Relaxed structures: In2SeS

Biaxial strain was applied to In2SeS in the (0001) plane. Positive strain is tensile. The atoms and the rest of the lattice relaxed, so that the only stress is the imposed one.

In2SeS (P-6m2), -1.5% biaxial strain in the (0001) plane, relaxed in PBE+D3(BJ) (VASP):
{"group": "P-6m2", "cell": {"a": 3.897, "c": 16.646}, "sites": [["In", "2g", 0, 0, 0.4164], ["In", "2i", "2/3", "1/3", 0.084], ["S", "2g", 0, 0, 0.1547], ["Se", "2i", "2/3", "1/3", 0.3346]]}

In2SeS (P-6m2), -0.75% biaxial strain in the (0001) plane, relaxed in PBE+D3(BJ) (VASP):
{"group": "P-6m2", "cell": {"a": 3.926, "c": 16.562}, "sites": [["In", "2g", 0, 0, 0.4159], ["In", "2i", "2/3", "1/3", 0.0845], ["S", "2g", 0, 0, 0.1544], ["Se", "2i", "2/3", "1/3", 0.3347]]}

In2SeS (P-6m2), +0.75% biaxial strain in the (0001) plane, relaxed in PBE+D3(BJ) (VASP):
{"group": "P-6m2", "cell": {"a": 3.986, "c": 16.391}, "sites": [["In", "2g", 0, 0, 0.4149], ["In", "2i", "2/3", "1/3", 0.0855], ["S", "2g", 0, 0, 0.154], ["Se", "2i", "2/3", "1/3", 0.3348]]}

In2SeS (P-6m2), +1.5% biaxial strain in the (0001) plane, relaxed in PBE+D3(BJ) (VASP):
{"group": "P-6m2", "cell": {"a": 4.015, "c": 16.304}, "sites": [["In", "2g", 0, 0, 0.4144], ["In", "2i", "2/3", "1/3", 0.086], ["S", "2g", 0, 0, 0.1537], ["Se", "2i", "2/3", "1/3", 0.3349]]}

In2SeS (P-6m2), +1.5% biaxial strain in the (0001) plane, other dimensions held, relaxed in PBE+D3(BJ) (VASP):
{"group": "P-6m2", "cell": {"a": 4.015, "c": 16.477}, "sites": [["In", "2g", 0, 0, 0.4151], ["In", "2i", "2/3", "1/3", 0.0853], ["S", "2g", 0, 0, 0.1525], ["Se", "2i", "2/3", "1/3", 0.3362]]}
